Relaxed structures: GaB4P5

In GaB4P5, one B atom in 12 (site 1 of 2) was replaced by Al, Si or Ge. All runs used one cell of 30 atoms, in which the atoms and the lattice relaxed.

GaB4P5 (Imm2), relaxed in r2SCAN+rVV10:
{"group": "Imm2", "cell": {"a": 3.309, "b": 16.717, "c": 4.729}, "sites": [["B", "4d", 0, 0.2054, 0.0043], ["B", "4d", 0, 0.3932, 0.9996], ["Ga", "2a", 0, 0, 0.0021], ["P", "2b", 0, 0.5, 0.1852], ["P", "4d", 0, 0.1142, 0.266], ["P", "4d", 0, 0.2998, 0.2615]]}

GaB4P5 (Imm2), relaxed in HSE06:
{"group": "Imm2", "cell": {"a": 3.305, "b": 16.711, "c": 4.728}, "sites": [["B", "4d", 0, 0.1071, 0.9995], ["B", "4d", 0, 0.2944, 0.0043], ["Ga", "2b", 0, 0.5, 0.0023], ["P", "2a", 0, 0, 0.183], ["P", "4d", 0, 0.2002, 0.2616], ["P", "4d", 0, 0.3853, 0.2666]]}

Al substituting for B (site 1 of 2) in GaB4P5 (Imm2), 1 in 12, relaxed in r2SCAN:
30
Lattice="3.3644 0.0004 -4.7755 -6.7323 0.0001 -4.778 -1.6819 8.519 2.3872" pbc="T T T"
P -1.675 0.01 -8.025
B -4.993 1.839 -7.147
B -1.737 1.843 -7.146
Ga -5.026 8.496 -7.147
P -3.365 1.968 -6.047
P -3.384 5.144 -6.048
P -0.203 1.936 -5.913
B -6.692 3.539 -4.761
B -0.018 3.528 -4.803
B -3.389 3.561 -4.84
B -3.364 6.714 -4.766
P -1.702 3.586 -3.74
P -5.065 6.584 -3.676
P -1.664 6.579 -3.671
P 1.689 3.425 -3.633
P -5.041 3.46 -3.61
P 1.686 0.022 -3.274
Al -1.685 1.738 -2.4
B -5.043 5.048 -2.406
B 1.682 5.043 -2.425
B -1.69 5.067 -2.415
Ga -5.086 8.517 -2.423
Ga -1.664 8.479 -2.401
P -3.35 5.062 -1.266
P 0 5.115 -1.259
P 0.197 1.958 -1.142
P -3.377 8.217 -0.995
B -3.366 6.562 -0.006
B -0.003 6.699 -0.016
P -1.687 6.572 1.102

Al substituting for B (site 1 of 2) in GaB4P5 (Imm2), 1 in 12, relaxed in PBEsol:
30
Lattice="3.3463 0 -4.7539 -6.6972 -0.0004 -4.757 -1.6729 8.4903 2.3771" pbc="T T T"
P -1.664 0.013 -7.973
B -4.968 1.838 -7.118
B -1.73 1.841 -7.119
Ga -5 8.467 -7.119
P -3.348 1.976 -6.023
P -3.368 5.131 -6.022
P -0.21 1.936 -5.882
Ga -3.39 0.003 -4.798
B -0.014 3.518 -4.776
B -3.374 3.558 -4.816
B -6.66 3.538 -4.735
B -3.346 6.691 -4.744
P -1.694 3.579 -3.728
P -1.655 6.542 -3.658
P -5.04 6.553 -3.663
P 1.679 3.414 -3.618
P -5.014 3.451 -3.594
P 1.677 0.025 -3.242
Al -1.677 1.722 -2.397
B -5.017 5.029 -2.39
B -1.68 5.043 -2.398
B 1.672 5.022 -2.411
Ga -1.647 8.447 -2.399
P -3.331 5.039 -1.263
P -0.001 5.1 -1.254
P 0.201 1.964 -1.133
P -3.358 8.168 -0.991
B -3.347 6.524 -0.003
B -0.005 6.676 -0.017
P -1.679 6.541 1.094

Al substituting for B (site 1 of 2) in GaB4P5 (Imm2), 1 in 12, relaxed in r2SCAN+rVV10:
30
Lattice="3.3582 0.0003 -4.7674 -6.7201 -0.0001 -4.77 -1.6787 8.5063 2.3834" pbc="T T T"
P -1.672 0.01 -8.011
B -4.985 1.837 -7.136
B -1.734 1.84 -7.135
Ga -5.017 8.483 -7.137
P -3.359 1.966 -6.036
P -3.378 5.137 -6.037
P -0.203 1.932 -5.902
Ga -3.398 -0.001 -4.804
B -6.681 3.535 -4.752
B -0.017 3.522 -4.794
B -3.383 3.557 -4.831
B -3.358 6.705 -4.758
P -1.699 3.58 -3.734
P -5.056 6.574 -3.669
P -1.661 6.567 -3.664
P 1.685 3.419 -3.627
P -5.032 3.455 -3.603
P 1.683 0.022 -3.267
Al -1.682 1.733 -2.398
B -5.034 5.041 -2.4
B 1.679 5.035 -2.42
B -1.687 5.059 -2.409
Ga -1.659 8.466 -2.399
P -3.343 5.054 -1.264
P 0 5.108 -1.257
P 0.196 1.956 -1.139
P -3.37 8.202 -0.995
B -3.359 6.55 -0.006
B -0.004 6.69 -0.016
P -1.684 6.562 1.1

Al substituting for B (site 1 of 2) in GaB4P5 (Imm2), 1 in 12, relaxed in HSE06:
30
Lattice="3.3547 0.0005 -4.7655 -6.7132 -0.0001 -4.7681 -1.6768 8.5043 2.3822" pbc="T T T"
P -1.67 0.011 -7.997
B -4.979 1.842 -7.133
B -1.733 1.845 -7.134
Ga -5.012 8.481 -7.135
P -3.355 1.975 -6.037
P -3.375 5.136 -6.036
P -0.207 1.94 -5.9
Ga -3.395 0 -4.804
B -6.674 3.539 -4.75
B -0.016 3.525 -4.791
B -3.38 3.561 -4.83
B -3.355 6.699 -4.756
P -1.697 3.582 -3.736
P -5.051 6.565 -3.671
P -1.66 6.557 -3.667
P 1.683 3.42 -3.626
P -5.027 3.455 -3.603
P 1.681 0.023 -3.254
Al -1.68 1.734 -2.398
B -5.029 5.037 -2.399
B 1.677 5.031 -2.419
B -1.685 5.054 -2.409
Ga -1.657 8.463 -2.4
P -3.34 5.051 -1.265
P 0 5.107 -1.257
P 0.199 1.965 -1.14
P -3.366 8.195 -0.986
B -3.356 6.541 -0.005
B -0.004 6.685 -0.016
P -1.682 6.552 1.096

Si substituting for B (site 1 of 2) in GaB4P5 (Imm2), 1 in 12, relaxed in r2SCAN:
30
Lattice="3.357 0.0041 -4.7301 -6.7127 0.0016 -4.7292 -1.6764 8.5112 2.3593" pbc="T T T"
P -1.67 0.009 -7.945
B -4.989 1.84 -7.093
B -1.722 1.846 -7.098
Ga -5.023 8.48 -7.088
P -3.353 1.969 -5.985
P -3.366 5.129 -5.987
P -0.166 1.95 -5.885
Ga -3.402 0.003 -4.776
B -3.381 3.542 -4.782
B 0.004 3.532 -4.754
B -6.689 3.536 -4.725
B -3.357 6.697 -4.728
P -1.691 3.572 -3.695
P -5.028 3.447 -3.587
P 1.687 3.425 -3.603
P -5.04 6.568 -3.636
P -1.67 6.561 -3.64
P 1.684 0.014 -3.223
Si -1.678 1.769 -2.376
B -5.032 5.036 -2.384
B 1.68 5.031 -2.398
B -1.677 5.057 -2.379
Ga -1.638 8.476 -2.392
P -3.349 5.077 -1.256
P 0.162 1.956 -1.154
P 0.006 5.11 -1.246
P -3.365 8.29 -0.958
B -3.352 6.59 0.005
B 0.001 6.688 -0.009
P -1.675 6.556 1.093

Si substituting for B (site 1 of 2) in GaB4P5 (Imm2), 1 in 12, relaxed in PBEsol:
30
Lattice="3.3395 0.0082 -4.7147 -6.6737 0.0001 -4.7109 -1.6629 8.4768 2.3476" pbc="T T T"
P -1.658 0.013 -7.901
B -4.958 1.838 -7.069
B -1.711 1.845 -7.077
Ga -4.991 8.449 -7.071
P -3.33 1.976 -5.967
P -3.342 5.114 -5.97
P -0.17 1.953 -5.862
Ga -3.389 0.008 -4.768
B -3.36 3.539 -4.765
B -6.65 3.53 -4.704
B 0.01 3.527 -4.736
B -3.333 6.672 -4.713
P -1.678 3.565 -3.691
P -4.996 3.434 -3.576
P 1.681 3.415 -3.593
P -5.007 6.532 -3.628
P -1.655 6.524 -3.635
P 1.675 0.017 -3.193
Si -1.667 1.759 -2.374
B -5 5.012 -2.373
B -1.663 5.031 -2.368
B 1.672 5.01 -2.389
Ga -1.616 8.443 -2.395
P -3.325 5.052 -1.258
P 0.009 5.092 -1.246
P 0.17 1.959 -1.146
P -3.343 8.241 -0.959
B -3.329 6.553 0.003
B 0.004 6.661 -0.012
P -1.663 6.52 1.083

Si substituting for B (site 1 of 2) in GaB4P5 (Imm2), 1 in 12, relaxed in r2SCAN+rVV10:
30
Lattice="3.3495 0.003 -4.7213 -6.6997 0.0017 -4.7217 -1.6737 8.5024 2.3562" pbc="T T T"
P -1.667 0.009 -7.929
B -4.98 1.838 -7.081
B -1.72 1.843 -7.086
Ga -5.014 8.47 -7.077
P -3.347 1.967 -5.974
P -3.361 5.124 -5.976
P -0.167 1.947 -5.873
Ga -3.396 0.003 -4.771
B -3.375 3.539 -4.773
B -6.677 3.533 -4.716
B 0.003 3.528 -4.744
B -3.351 6.69 -4.719
P -1.689 3.568 -3.688
P -5.019 3.443 -3.581
P 1.682 3.421 -3.595
P -5.031 6.56 -3.629
P -1.668 6.553 -3.632
P 1.68 0.014 -3.215
Si -1.674 1.765 -2.374
B -5.023 5.03 -2.379
B 1.675 5.025 -2.392
B -1.675 5.051 -2.373
Ga -1.635 8.466 -2.389
P -3.342 5.071 -1.254
P 0.005 5.105 -1.243
P 0.161 1.954 -1.15
P -3.359 8.28 -0.957
B -3.346 6.582 0.005
B 0 6.681 -0.008
P -1.673 6.549 1.092

Ge substituting for B (site 1 of 2) in GaB4P5 (Imm2), 1 in 12, relaxed in r2SCAN:
30
Lattice="3.3614 0.0065 -4.7394 -6.7284 0.0036 -4.7433 -1.6783 8.528 2.3599" pbc="T T T"
P -1.675 0.014 -7.958
B -4.997 1.853 -7.106
B -1.733 1.857 -7.111
Ga -5.032 8.498 -7.1
P -3.362 1.979 -5.998
P -3.378 5.148 -6.009
P -0.21 1.948 -5.865
B -0.003 3.546 -4.77
B -3.391 3.564 -4.802
B -6.699 3.549 -4.736
B -3.363 6.716 -4.741
P -1.698 3.632 -3.732
P -5.055 6.582 -3.656
P -1.668 6.577 -3.658
P 1.687 3.436 -3.611
P -5.039 3.46 -3.595
P 1.685 0.02 -3.224
Ge -1.682 1.771 -2.393
B 1.68 5.047 -2.407
B -5.042 5.052 -2.394
B -1.681 5.078 -2.39
Ga -5.1 8.527 -2.435
Ga -1.636 8.484 -2.399
P -3.35 5.082 -1.268
P 0.003 5.121 -1.252
P 0.201 1.956 -1.125
P -3.377 8.248 -1.004
B -3.355 6.589 -0.001
B -0.001 6.701 -0.013
P -1.679 6.572 1.092

Ge substituting for B (site 1 of 2) in GaB4P5 (Imm2), 1 in 12, relaxed in PBEsol:
30
Lattice="3.3447 0.008 -4.7246 -6.691 0.0018 -4.7257 -1.6671 8.4958 2.3517" pbc="T T T"
P -1.661 0.017 -7.911
B -4.967 1.85 -7.083
B -1.723 1.855 -7.089
Ga -4.999 8.462 -7.079
P -3.341 1.987 -5.98
P -3.358 5.134 -5.99
P -0.213 1.949 -5.842
Ga -3.413 0.005 -4.789
B 0.005 3.539 -4.751
B -3.373 3.56 -4.784
B -6.663 3.543 -4.714
B -3.343 6.691 -4.722
P -1.686 3.623 -3.726
P -1.656 6.54 -3.651
P -5.009 3.448 -3.582
P 1.681 3.425 -3.601
P -5.027 6.547 -3.645
P 1.678 0.021 -3.195
Ge -1.671 1.758 -2.39
B -5.013 5.029 -2.381
B 1.672 5.025 -2.398
B -1.668 5.053 -2.378
Ga -1.613 8.45 -2.4
P -3.329 5.058 -1.268
P 0.006 5.103 -1.25
P 0.209 1.958 -1.115
P -3.358 8.2 -1.008
B -3.336 6.553 -0.002
B 0 6.674 -0.015
P -1.669 6.535 1.082

Ge substituting for B (site 1 of 2) in GaB4P5 (Imm2), 1 in 12, relaxed in r2SCAN+rVV10:
30
Lattice="3.3552 0.007 -4.7311 -6.715 0.0023 -4.7342 -1.6736 8.518 2.3559" pbc="T T T"
P -1.669 0.016 -7.939
B -4.987 1.849 -7.093
B -1.729 1.856 -7.097
Ga -5.017 8.484 -7.088
P -3.354 1.978 -5.986
P -3.371 5.144 -5.997
P -0.207 1.947 -5.854
B 0 3.543 -4.76
B -3.384 3.561 -4.792
B -6.686 3.544 -4.726
B -3.357 6.709 -4.73
P -1.693 3.626 -3.724
P -1.665 6.569 -3.651
P 1.685 3.431 -3.605
P -5.028 3.455 -3.588
P -5.046 6.575 -3.646
P 1.684 0.019 -3.218
Ge -1.678 1.767 -2.39
B -5.032 5.045 -2.388
B 1.677 5.04 -2.403
B -1.676 5.071 -2.385
Ga -5.089 8.519 -2.432
Ga -1.628 8.474 -2.398
P -3.343 5.075 -1.266
P 0.004 5.114 -1.251
P 0.201 1.952 -1.122
P -3.368 8.237 -1.005
B -3.35 6.58 -0.002
B -0.001 6.692 -0.014
P -1.677 6.56 1.087

Ge substituting for B (site 1 of 2) in GaB4P5 (Imm2), 1 in 12, relaxed in HSE06:
30
Lattice="3.3423 0.0067 -4.7175 -6.6985 0.0052 -4.7273 -1.6699 8.5505 2.3478" pbc="T T T"
P -1.669 0.017 -7.908
B -4.977 1.864 -7.079
B -1.728 1.871 -7.084
Ga -5.012 8.52 -7.08
P -3.347 1.995 -5.972
P -3.367 5.163 -5.986
P -0.211 1.965 -5.841
B -3.378 3.582 -4.785
B -0.003 3.563 -4.753
B -6.673 3.564 -4.721
B -3.35 6.729 -4.724
P -1.692 3.656 -3.717
P 1.675 3.446 -3.593
P -5.017 3.474 -3.582
P -5.036 6.592 -3.642
P -1.663 6.584 -3.645
P 1.672 0.021 -3.194
Ge -1.674 1.775 -2.404
B -5.02 5.063 -2.389
B -1.674 5.095 -2.382
B 1.669 5.056 -2.397
Ga -1.626 8.509 -2.405
Ga -5.076 8.553 -2.434
P -3.335 5.092 -1.267
P 0.001 5.134 -1.247
P 0.196 1.969 -1.118
P -3.361 8.258 -0.991
B -3.341 6.592 -0.007
B -0.003 6.714 -0.016
P -1.675 6.575 1.083
